Relaxed structures: K2TaNbO6

One point defect at a time was put into K2TaNbO6: O vacancy; K vacancy. The perfect cell has 30 atoms. Its lattice was held, and the atoms relaxed.

A neutral O vacancy in K2TaNbO6 (Fm-3m), 30-atom cell, spin-polarized, relaxed in PBE (VASP):
{"group": "Fmm2", "cell": {"a": 8.054, "b": 24.163, "c": 8.054}, "sites": [["K", "8b", 0.25, 0.25, 0.4166], ["K", "16e", 0.2499, 0.0859, 0.4169], ["Nb", "4a", 0, 0, 0.6555], ["Nb", "8c", 0, 0.1673, 0.1654], ["O", "4a", 0, 0, 0.4162], ["O", "8c", 0, 0.0811, 0.1549], ["O", "8c", 0, 0.0812, 0.678], ["O", "8c", 0, 0.1644, 0.4171], ["O", "8c", 0, 0.1673, 0.9168], ["O", "8c", 0, 0.2499, 0.6668], ["O", "8d", 0.2491, 0, 0.1659], ["O", "16e", 0.2499, 0.1662, 0.6668], ["Ta", "4a", 0, 0, 0.1793], ["Ta", "8c", 0, 0.1672, 0.6675]]}

A neutral K vacancy in K2TaNbO6 (Fm-3m), 30-atom cell, relaxed in PBE (VASP):
{"group": "I-4m2", "cell": {"a": 5.695, "c": 24.163}, "sites": [["K", "2c", 0, 0.5, 0.25], ["K", "4f", 0, 0.5, 0.0836], ["K", "4f", 0, 0.5, 0.585], ["Nb", "2b", 0, 0, 0.5], ["Nb", "4e", 0, 0, 0.1686], ["O", "4e", 0, 0, 0.083], ["O", "4e", 0, 0, 0.2498], ["O", "4e", 0, 0, 0.4169], ["O", "8g", 0.2497, 0.2497, 0.5], ["O", "16j", 0.2478, 0.252, 0.1659], ["Ta", "2a", 0, 0, 0], ["Ta", "4e", 0, 0, 0.3319]]}
